Relaxed structures: CsHF2

One point defect at a time was put into CsHF2: H vacancy; Cs vacancy. The perfect cell has 32 atoms. Its lattice was held, and the atoms relaxed.

CsHF2 (I4/mcm), relaxed in PBE (GPAW):
{"group": "I4/mcm", "cell": {"a": 6.265, "c": 7.917}, "sites": [["Cs", "4a", 0, 0, 0.25], ["F", "8h", 0.1301, 0.3699, 0], ["H", "4d", 0, 0.5, 0]]}

A neutral H vacancy in CsHF2 (I4/mcm), 32-atom cell, spin-polarized, relaxed in PBE (GPAW):
{"group": "Immm", "cell": {"a": 8.86, "b": 8.86, "c": 15.834}, "sites": [["Cs", "16o", 0.2492, 0.2536, 0.3752], ["F", "4e", 0.13, 0, 0], ["F", "4f", 0.13, 0, 0.5], ["F", "4g", 0, 0.3698, 0], ["F", "4h", 0, 0.3861, 0.5], ["F", "8l", 0, 0.1301, 0.2504], ["F", "8m", 0.1302, 0.5, 0.2476], ["H", "2a", 0, 0, 0], ["H", "2c", 0, 0, 0.5], ["H", "2d", 0, 0.5, 0], ["H", "4i", 0, 0, 0.2505], ["H", "4j", 0, 0.5, 0.2476]]}

A neutral Cs vacancy in CsHF2 (I4/mcm), 32-atom cell, spin-polarized, relaxed in PBE (GPAW):
{"group": "I422", "cell": {"a": 8.86, "c": 15.834}, "sites": [["Cs", "2b", 0, 0, 0.5], ["Cs", "4c", 0, 0.5, 0], ["Cs", "4d", 0, 0.5, 0.25], ["Cs", "4e", 0, 0, 0.2262], ["F", "16k", 0.1137, 0.2464, 0.6267], ["F", "16k", 0.1274, 0.2681, 0.1309], ["H", "16k", 0.2388, 0.2427, 0.3716]]}
